Relaxed structures: In2GaP3

One point defect at a time was put into In2GaP3: P vacancy (site 1 of 4); Ga vacancy (site 1 of 2); P-on-Ga antisite (site 2 of 2). The perfect cell has 24 atoms. Its lattice was held, and the atoms relaxed.

A neutral P vacancy (site 1 of 4) in In2GaP3 (R3), 24-atom cell, relaxed in r2SCAN (our DFT code):
23
Lattice="-3.5136 6.0857 0 7.0271 0 0 -3.5136 2.0286 -13.3719" pbc="T T T"
In -4.666 4.071 -13.333
In -1.193 6.095 -13.333
In -4.682 8.091 -13.333
P -1.225 2.107 -10.722
P 2.302 3.971 -10.722
P -1.077 6.094 -10.722
Ga 0 4.057 -9.97
Ga 3.514 2.029 -9.925
In -3.514 6.086 -9.769
P 3.514 2.029 -7.55
P 0 4.057 -7.608
In -1.002 1.783 -6.825
In 2.471 4.326 -6.825
In -1.469 6.062 -6.825
P -1.015 1.993 -4.193
P 2.296 4.21 -4.193
P -1.28 5.969 -4.193
In 3.514 2.029 -3.444
Ga 0 4.057 -3.43
Ga -3.514 6.086 -3.308
P 0 4.057 -0.986
P 3.514 2.029 -0.854
P -3.514 6.086 -0.915

A neutral P vacancy (site 1 of 4) in In2GaP3 (R3), 24-atom cell, relaxed in PBEsol (Quantum ESPRESSO):
23
Lattice="-3.4963 6.0558 0 6.9927 0 0 -3.4963 2.0186 -13.3001" pbc="T T T"
In -4.642 4.058 -13.254
In -1.193 6.062 -13.254
In -4.653 8.047 -13.254
P -1.214 2.089 -10.659
P 2.294 3.96 -10.659
P -1.081 6.063 -10.659
Ga 3.496 2.019 -9.877
Ga 0 4.037 -9.918
In -3.496 6.056 -9.676
P 0 4.037 -7.559
P 3.496 2.019 -7.506
In -0.991 1.759 -6.799
In 2.469 4.318 -6.799
In -1.478 6.035 -6.799
P -1.013 1.978 -4.181
P 2.29 4.19 -4.181
P -1.277 5.944 -4.181
In 3.496 2.019 -3.434
Ga 0 4.037 -3.428
Ga -3.496 6.056 -3.282
P 0 4.037 -0.991
P 3.496 2.019 -0.853
P -3.496 6.056 -0.898

A neutral Ga vacancy (site 1 of 2) in In2GaP3 (R3), 24-atom cell, spin-polarized, relaxed in r2SCAN (our DFT code) (doubtful):
23
Lattice="-3.5136 6.0857 0 7.0271 0 0 -3.5136 2.0286 -13.3719" pbc="T T T"
P -1.263 2.134 -10.814
P 2.297 3.925 -10.814
P -1.034 6.113 -10.814
Ga 0 4.057 -10.074
Ga 3.514 2.029 -9.963
In -3.514 6.086 -10.046
P 0 4.057 -7.689
P 3.514 2.029 -7.576
P -3.514 6.086 -7.51
In -1.151 2.066 -6.608
In 2.3 4.056 -6.608
In -1.149 6.049 -6.608
P -1.055 2.082 -4.075
P 2.238 4.131 -4.075
P -1.183 5.958 -4.075
In 3.514 2.029 -3.34
Ga 0 4.057 -3.274
P -3.514 6.086 -1.264
P 0 4.057 -0.882
P 3.514 2.029 -0.803
In -1.105 1.913 -0.028
In 2.409 4.172 -0.028
In -1.304 6.086 -0.028

A neutral Ga vacancy (site 1 of 2) in In2GaP3 (R3), 24-atom cell, spin-polarized, relaxed in PBEsol (Quantum ESPRESSO) (doubtful):
23
Lattice="-3.4963 6.0558 0 6.9927 0 0 -3.4963 2.0186 -13.3001" pbc="T T T"
P -1.264 2.124 -10.766
P 2.289 3.9 -10.766
P -1.025 6.088 -10.766
Ga 0 4.037 -10.022
In -3.496 6.056 -10.016
Ga 3.496 2.019 -9.89
P 0 4.037 -7.626
P 3.496 2.019 -7.501
P -3.496 6.056 -7.484
In -1.137 2.048 -6.534
In 2.291 4.047 -6.534
In -1.154 6.017 -6.534
P -0.996 1.979 -4.006
P 2.28 4.204 -4.006
P -1.284 5.929 -4.006
In 3.496 2.019 -3.346
Ga 0 4.037 -3.268
P -3.496 6.056 -1.4
P 0 4.037 -0.88
P 3.496 2.019 -0.815
In -1.084 1.874 -0.048
In 2.416 4.18 -0.048
In -1.332 6.058 -0.048

A neutral P-on-Ga antisite (site 2 of 2) in In2GaP3 (R3), 24-atom cell, relaxed in r2SCAN (our DFT code):
24
Lattice="-3.5136 6.0857 0 7.0271 0 0 -3.5136 2.0286 -13.3719" pbc="T T T"
In -1.21 2.034 -13.348
In 2.357 4.02 -13.348
In -1.147 6.117 -13.348
P -1.255 2.142 -10.79
P 2.286 3.928 -10.79
P -1.031 6.101 -10.79
In -3.514 6.086 -10.062
Ga 3.514 2.029 -9.98
Ga 0 4.057 -10.044
P 0 4.057 -7.668
P 3.514 2.029 -7.596
P -3.514 6.086 -7.535
In -1.159 2.047 -6.686
In 2.32 4.058 -6.686
In -1.161 6.066 -6.686
P -1.066 1.998 -4.136
P 2.316 4.163 -4.136
P -1.25 6.01 -4.136
Ga -3.514 6.086 -3.369
In 3.514 2.029 -3.344
P 0 4.057 -3.318
P -3.514 6.086 -0.997
P 0 4.057 -0.875
P 3.514 2.029 -0.824

A neutral P-on-Ga antisite (site 2 of 2) in In2GaP3 (R3), 24-atom cell, relaxed in PBEsol (Quantum ESPRESSO):
24
Lattice="-3.4963 6.0558 0 6.9927 0 0 -3.4963 2.0186 -13.3001" pbc="T T T"
In -1.203 2.019 -13.276
In 2.349 4.004 -13.276
In -1.146 6.088 -13.276
P -1.247 2.127 -10.733
P 2.278 3.912 -10.733
P -1.031 6.073 -10.733
Ga 0 4.037 -9.999
In -3.496 6.056 -10.007
Ga 3.496 2.019 -9.924
P 0 4.037 -7.631
P 3.496 2.019 -7.548
P -3.496 6.056 -7.49
In -1.153 2.04 -6.647
In 2.306 4.038 -6.647
In -1.153 6.034 -6.647
P -1.055 2.003 -4.111
P 2.289 4.141 -4.111
P -1.234 5.968 -4.111
Ga -3.496 6.056 -3.354
In 3.496 2.019 -3.326
P 0 4.037 -3.303
P -3.496 6.056 -0.99
P 0 4.037 -0.886
P 3.496 2.019 -0.816
